Relaxed structures: HfSnPtSe6

In HfSnPtSe6, one Sn atom in 4 was replaced by Ti or Bi. All runs used one cell of 36 atoms, in which the atoms and the lattice relaxed.

HfSnPtSe6 (P3m1), relaxed in PBE+D3(BJ) (VASP):
{"group": "P3m1", "cell": {"a": 3.768, "c": 17.022}, "sites": [["Hf", "1a", 0, 0, 0.6564], ["Pt", "1a", 0, 0, 0.3329], ["Se", "1b", "1/3", "2/3", 0.2574], ["Se", "1b", "1/3", "2/3", 0.5643], ["Se", "1b", "1/3", "2/3", 0.9161], ["Se", "1c", "2/3", "1/3", 0.1061], ["Se", "1c", "2/3", "1/3", 0.4081], ["Se", "1c", "2/3", "1/3", 0.7479], ["Sn", "1a", 0, 0, 0.0109]]}

HfSnPtSe6 (P3m1), relaxed in r2SCAN+rVV10 (VASP):
{"group": "P3m1", "cell": {"a": 3.764, "c": 17.913}, "sites": [["Hf", "1a", 0, 0, 0.6584], ["Pt", "1a", 0, 0, 0.3341], ["Se", "1b", "1/3", "2/3", 0.2624], ["Se", "1b", "1/3", "2/3", 0.5719], ["Se", "1b", "1/3", "2/3", 0.9183], ["Se", "1c", "2/3", "1/3", 0.0969], ["Se", "1c", "2/3", "1/3", 0.4057], ["Se", "1c", "2/3", "1/3", 0.7449], ["Sn", "1a", 0, 0, 0.0075]]}

Ti substituting for Sn in HfSnPtSe6 (P3m1), 1 in 4, spin-polarized, relaxed in PBE+D3(BJ) (VASP):
{"group": "P3m1", "cell": {"a": 7.519, "c": 16.846}, "sites": [["Hf", "1a", 0, 0, 0.657], ["Hf", "3d", 0.0003, 0.5001, 0.6582], ["Pt", "1a", 0, 0, 0.3296], ["Pt", "3d", 0.5002, 0.0005, 0.3295], ["Se", "1b", "1/3", "2/3", 0.1102], ["Se", "1b", "1/3", "2/3", 0.4059], ["Se", "1b", "1/3", "2/3", 0.7506], ["Se", "1c", "2/3", "1/3", 0.2529], ["Se", "1c", "2/3", "1/3", 0.565], ["Se", "1c", "2/3", "1/3", 0.9167], ["Se", "3d", 0.1573, 0.3146, 0.9208], ["Se", "3d", 0.1666, 0.3333, 0.2536], ["Se", "3d", 0.1671, 0.3341, 0.5643], ["Se", "3d", 0.3182, 0.1591, 0.1053], ["Se", "3d", 0.3323, 0.1662, 0.7501], ["Se", "3d", 0.3339, 0.1669, 0.4057], ["Sn", "3d", 0.0019, 0.501, 0.0112], ["Ti", "1a", 0, 0, 0.016]]}

Bi substituting for Sn in HfSnPtSe6 (P3m1), 1 in 4, spin-polarized, relaxed in PBE+D3(BJ) (VASP):
{"group": "P3m1", "cell": {"a": 7.58, "c": 16.927}, "sites": [["Bi", "1a", 0, 0, 0.0099], ["Hf", "1a", 0, 0, 0.6558], ["Hf", "3d", 0.5001, 0.0002, 0.6553], ["Pt", "1a", 0, 0, 0.3312], ["Pt", "3d", 0.0006, 0.5003, 0.3317], ["Se", "1b", "1/3", "2/3", 0.1096], ["Se", "1b", "1/3", "2/3", 0.407], ["Se", "1b", "1/3", "2/3", 0.7454], ["Se", "1c", "2/3", "1/3", 0.2569], ["Se", "1c", "2/3", "1/3", 0.5629], ["Se", "1c", "2/3", "1/3", 0.9191], ["Se", "3d", 0.1663, 0.3326, 0.5634], ["Se", "3d", 0.1668, 0.3335, 0.2563], ["Se", "3d", 0.1767, 0.3533, 0.9149], ["Se", "3d", 0.3332, 0.1666, 0.4062], ["Se", "3d", 0.3337, 0.1668, 0.747], ["Se", "3d", 0.3459, 0.1729, 0.1119], ["Sn", "3d", 0.5, 0, 0.0139]]}

Bi substituting for Sn in HfSnPtSe6 (P3m1), 1 in 4, spin-polarized, relaxed in r2SCAN+rVV10 (VASP):
{"group": "P3m1", "cell": {"a": 7.574, "c": 17.737}, "sites": [["Bi", "1a", 0, 0, 0.0086], ["Hf", "1a", 0, 0, 0.6573], ["Hf", "3d", 0, 0.5, 0.6567], ["Pt", "1a", 0, 0, 0.3329], ["Pt", "3d", 0.0003, 0.5002, 0.3331], ["Se", "1b", "1/3", "2/3", 0.1008], ["Se", "1b", "1/3", "2/3", 0.4047], ["Se", "1b", "1/3", "2/3", 0.7426], ["Se", "1c", "2/3", "1/3", 0.2618], ["Se", "1c", "2/3", "1/3", 0.5696], ["Se", "1c", "2/3", "1/3", 0.9209], ["Se", "3d", 0.1664, 0.3327, 0.5698], ["Se", "3d", 0.1667, 0.3333, 0.2614], ["Se", "3d", 0.1758, 0.3516, 0.9173], ["Se", "3d", 0.3334, 0.1667, 0.4045], ["Se", "3d", 0.3336, 0.1668, 0.7435], ["Se", "3d", 0.3475, 0.1737, 0.1033], ["Sn", "3d", 0.0002, 0.5001, 0.0106]]}
